Relaxed structures: Fe3Ni3Se8

Biaxial strain was applied to Fe3Ni3Se8 in the (001) plane. Positive strain is tensile. Indices refer to the conventional cell of the ordered crystal (P-1). The atoms and the rest of the lattice relaxed, so that the only stress is the imposed one.

Fe3Ni3Se8 (C2/m), -1.5% biaxial strain in the (001) plane, spin-polarized, relaxed in LDA:
{"group": "P-1", "cell": {"a": 3.465, "b": 5.934, "c": 10.751, "alpha": 86.35, "beta": 80.73, "gamma": 73.05}, "sites": [["Fe", "1h", 0.5, 0.5, 0.5], ["Fe", "2i", 0.1206, 0.6139, 0.1448], ["Ni", "1a", 0, 0, 0], ["Ni", "2i", 0.3771, 0.8863, 0.3584], ["Se", "2i", 0.108, 0.0096, 0.7754], ["Se", "2i", 0.1428, 0.2264, 0.4878], ["Se", "2i", 0.3502, 0.2888, 0.0108], ["Se", "2i", 0.3884, 0.496, 0.7273]]}

Fe3Ni3Se8 (C2/m), -3% biaxial strain in the (001) plane, spin-polarized, relaxed in LDA:
{"group": "P-1", "cell": {"a": 3.412, "b": 5.844, "c": 10.888, "alpha": 88.52, "beta": 80.99, "gamma": 73.05}, "sites": [["Fe", "1g", 0, 0.5, 0.5], ["Fe", "2i", 0.267, 0.6112, 0.8546], ["Ni", "1a", 0, 0, 0], ["Ni", "2i", 0.2649, 0.1125, 0.3583], ["Se", "2i", 0.1139, 0.499, 0.2737], ["Se", "2i", 0.116, 0.9915, 0.7763], ["Se", "2i", 0.361, 0.2888, 0.9894], ["Se", "2i", 0.3684, 0.7754, 0.4881]]}

Fe3Ni3Se8 (C2/m), -4.5% biaxial strain in the (001) plane, spin-polarized, relaxed in LDA:
{"group": "P-1", "cell": {"a": 3.359, "b": 5.753, "c": 11.039, "alpha": 88.9, "beta": 81.25, "gamma": 73.05}, "sites": [["Fe", "1g", 0, 0.5, 0.5], ["Fe", "2i", 0.2681, 0.609, 0.8546], ["Ni", "1a", 0, 0, 0], ["Ni", "2i", 0.2646, 0.1115, 0.3587], ["Se", "2i", 0.1125, 0.501, 0.2745], ["Se", "2i", 0.1161, 0.9917, 0.7768], ["Se", "2i", 0.3611, 0.2889, 0.9891], ["Se", "2i", 0.3675, 0.7771, 0.4879]]}

Fe3Ni3Se8 (C2/m), -4.5% biaxial strain in the (001) plane, other dimensions held, spin-polarized, relaxed in LDA:
{"group": "P-1", "cell": {"a": 3.359, "b": 5.754, "c": 10.619, "alpha": 86.5, "beta": 80.91, "gamma": 73.05}, "sites": [["Fe", "1h", 0.5, 0.5, 0.5], ["Fe", "2i", 0.1205, 0.6117, 0.147], ["Ni", "1a", 0, 0, 0], ["Ni", "2i", 0.378, 0.8888, 0.3561], ["Se", "2i", 0.111, 0.9997, 0.7772], ["Se", "2i", 0.1439, 0.2234, 0.4885], ["Se", "2i", 0.3498, 0.2893, 0.0112], ["Se", "2i", 0.3849, 0.5056, 0.7252]]}
